Relaxed structures: Ti2Ta2C3

One point defect at a time was put into Ti2Ta2C3: C vacancy (site 2 of 3); C vacancy (site 3 of 3). The perfect cell has 28 atoms. Its lattice was held, and the atoms relaxed.

Ti2Ta2C3 (R3m), relaxed in PBEsol (VASP):
{"group": "R3m", "cell": {"a": 3.085, "c": 30.055}, "sites": [["C", "3a", 0, 0, 0.0058], ["C", "3a", 0, 0, 0.4953], ["C", "3a", 0, 0, 0.9159], ["Ta", "3a", 0, 0, 0.2052], ["Ta", "3a", 0, 0, 0.6268], ["Ti", "3a", 0, 0, 0.3745], ["Ti", "3a", 0, 0, 0.7915]]}

A neutral C vacancy (site 2 of 3) in Ti2Ta2C3 (R3m), 28-atom cell, relaxed in PBEsol (VASP):
{"group": "R3m", "cell": {"a": 6.17, "c": 30.055}, "sites": [["C", "3a", 0, 0, 0.0824], ["C", "3a", 0, 0, 0.505], ["C", "9b", 0.001, 0.5005, 0.9946], ["C", "9b", 0.1671, 0.3343, 0.8382], ["C", "9b", 0.1683, 0.3365, 0.4172], ["Ta", "3a", 0, 0, 0.3729], ["Ta", "3a", 0, 0, 0.7946], ["Ta", "9b", 0.0005, 0.5003, 0.3746], ["Ta", "9b", 0.0008, 0.5004, 0.7941], ["Ti", "3a", 0, 0, 0.2092], ["Ti", "3a", 0, 0, 0.6271], ["Ti", "9b", 0.167, 0.334, 0.5417], ["Ti", "9b", 0.1722, 0.3443, 0.9578]]}

A neutral C vacancy (site 3 of 3) in Ti2Ta2C3 (R3m), 28-atom cell, relaxed in PBEsol (VASP):
{"group": "R3m", "cell": {"a": 6.17, "c": 30.055}, "sites": [["C", "3a", 0, 0, 0.5036], ["C", "3a", 0, 0, 0.998], ["C", "9b", 0.0003, 0.5002, 0.0841], ["C", "9b", 0.0009, 0.5004, 0.5043], ["C", "9b", 0.1684, 0.3368, 0.3279], ["Ta", "3a", 0, 0, 0.3746], ["Ta", "3a", 0, 0, 0.7925], ["Ta", "9b", 0.0033, 0.5016, 0.3729], ["Ta", "9b", 0.1693, 0.3385, 0.1282], ["Ti", "3a", 0, 0, 0.2074], ["Ti", "3a", 0, 0, 0.6251], ["Ti", "9b", 0.0015, 0.5008, 0.6261], ["Ti", "9b", 0.1677, 0.3354, 0.5414]]}
